Magnetic moments of Li5Cu2Ni5O12 (C2)

The starting structure is Materials Project mp-754449.

VASP relaxed the atoms and the lattice in PBE+U, with PBE PAW potentials (Li_sv, O, Ni_pv, Cu), a 520 eV cutoff, Gaussian smearing of 0.05 eV, U = 6.2 eV on Ni d and 5×5×3 k-points along the computed cell's own vectors. r2SCAN was run once at that geometry, with no U, from the same starting spins. The spins are collinear and spin–orbit coupling is left out, so no moment has an orbital part. An atom's moment is the part within a sphere round it, so the atoms' moments needn't add up to the cell's. In a test, such moments on V to Ni lay typically 0.2 to 0.4 μB from measured ordered moments. In a test, a search of spin orders like the one below ended with antiparallel spins for three in four known antiferromagnets, and with parallel ones for seven in eight ferromagnets.

Computing times, on virtual CPUs of a shared Intel Xeon server
Method | k-points | Work | Runs | Total CPU time
PBE+U (VASP) | 5×5×3 | 1 cell of 24 atoms, relaxed | 12 | 8.4 h
r2SCAN (VASP) | 5×5×3 | 1 cell of 24 atoms, fixed geometry | 1 | 96 min
A total includes any relaxation, mostly from another method's geometry, and further runs for band edges, spin states, other properties or references, whose cells and meshes can differ.

The PBE+U formation energy is against the pure elements, each relaxed by the same method but with no U on Ni. It includes the fitted corrections of Wang et al. (2021) that the Materials Project uses: −0.687 eV for each O and −2.541 eV for each Ni. In a test on known compounds, such values lay typically 0.05 eV per atom from measured enthalpies, and over 0.18 in one case of ten. It doesn't show whether the crystal is stable against other compounds.

The crystal is monoclinic (C2). Its 24-atom cell in JSON:
{"lattice_angstrom": [[2.6132, -4.3284, -0.0023], [2.6132, 4.3284, -0.0023], [-1.2422, 0.0, 9.5769]], "species": ["Li", "Li", "Li", "Li", "Li", "O", "O", "O", "O", "O", "O", "O", "O", "O", "O", "O", "O", "Ni", "Ni", "Ni", "Ni", "Ni", "Cu", "Cu"], "fractional": [[0.654, 0.8495, 0.7448], [0.8464, 0.6573, 0.2558], [0.1505, 0.346, 0.2552], [0.3427, 0.1536, 0.7442], [0.9161, 0.0839, 0.5], [0.2239, 0.0142, 0.3853], [0.9858, 0.7761, 0.6147], [0.33, 0.8348, 0.8622], [0.1652, 0.67, 0.1378], [0.5123, 0.6862, 0.3841], [0.3138, 0.4877, 0.6159], [0.7178, 0.5315, 0.8887], [0.4685, 0.2822, 0.1113], [0.82, 0.3301, 0.3662], [0.6699, 0.18, 0.6338], [0.0195, 0.2211, 0.8847], [0.7789, 0.9805, 0.1153], [0.083, 0.917, 0.0], [0.4975, 0.9974, 0.2527], [0.0026, 0.5025, 0.7473], [0.4114, 0.5886, 0.0], [0.588, 0.412, 0.5], [0.256, 0.744, 0.5], [0.7463, 0.2537, 0.0]]}

Spin moments in μB, in the same order of atoms:
PBE+U: 0.00 0.00 0.00 0.00 0.00 −0.02 −0.02 −0.06 −0.06 −0.07 −0.07 0.05 0.05 −0.18 −0.18 0.00 0.00 1.72 1.38 1.38 1.74 1.48 −0.04 −0.03
r2SCAN: 0.00 0.00 0.00 0.00 0.00 0.09 0.09 0.05 0.05 −0.02 −0.02 0.12 0.12 −0.05 −0.05 0.06 0.06 1.52 0.95 0.95 1.52 1.16 0.06 0.17

Property | Method and value
Net spin moment of the 24-atom cell | PBE+U gives 7.00 μB, r2SCAN gives 7.00 μB
Formation energy | PBE+U gives −1.441 eV/atom
Volume | PBE+U gives 9.03 Å³ per atom

In PBE+U the state given has parallel spins, and a gap at the computed k-points. Its spins started with sizes of 3 μB on Ni and 1 μB on Cu. The crystal was first relaxed from a start with parallel spins, and two other patterns of signs were then tried at that geometry. The first state is the one given. The nearest other had antiparallel spins that don't cancel, with a net moment of 1.00 μB for this cell, and lay 35 meV per atom of Ni above it. An order that wasn't tried may lie lower. The relaxation kept the symmetry of the atoms and their starting spins. Any distortions of under 0.02 Å were then averaged out.